Crystal record: AcZn2PAs4 (I-42m)

AcZn2PAs4 was derived from AcZn2PN4 (I-42m) by replacing N by As.

The geometry is from r2SCAN (our DFT code, 590 eV cutoff) under symmetry constraints. Single-point runs followed with the hybrid HSE06 (our DFT code) and the hybrid HISS+SOC (our DFT code). Values from PBEsol (our DFT code) follow a separate relaxation.

Computing times, on virtual CPUs of a shared AMD EPYC server
Method | k-points | One run
r2SCAN (our DFT code) | 9×9×9 | 2 min on 2 CPUs
r2SCAN (VASP) | 9×9×9 | not given
PBEsol (our DFT code) | 9×9×9 | 2.9 min on 1 CPU
rSCAN (VASP) | 9×9×9 | not given
HSE06 (our DFT code) | 5×5×5 | 68 s on 6 CPUs
HISS+SOC (our DFT code) | 5×5×5 | 10 min on 16 CPUs
One run is the wall time to compute the 8-atom cell from scratch, at fixed geometry with those k-points, plus any analysis of its bands, orbitals and charges, which differs between methods.

The formation energy's elemental references include orthorhombic P. HISS is a doubly range-separated hybrid on PBE, with exact exchange only at middle range. A review of the runs doubts the band gap from HSE06 (our DFT code), as the k-points may have missed a band edge, or a crossing of bands.

The crystal is tetragonal, I-42m (No. 121), with a = 6.745 Å, c = 8.255 Å. Its sites are As 8i (0.196, 0.196, 0.341); P 2b (0, 0, 1/2); Zn 4d (0, 1/2, 1/4); Ac 2a (0, 0, 0). Ac has 8 As at 3.18 to 3.38 Å; Zn has 4 As at 2.55 Å.

Property | r2SCAN | HSE06 | PBEsol | HISS+SOC
Band gap (eV) | 0.00 | 0.15 | 0.00 | 0.11
Formation energy (eV/atom) | −0.517 | n/a | −0.368 | n/a
Volume per atom (Å³) | 23.47 | n/a | 22.67 | n/a

It has no band gap in r2SCAN.

At 0 K, the machine-learned potential PET-OMat-S finds almost no stiffness against one strain.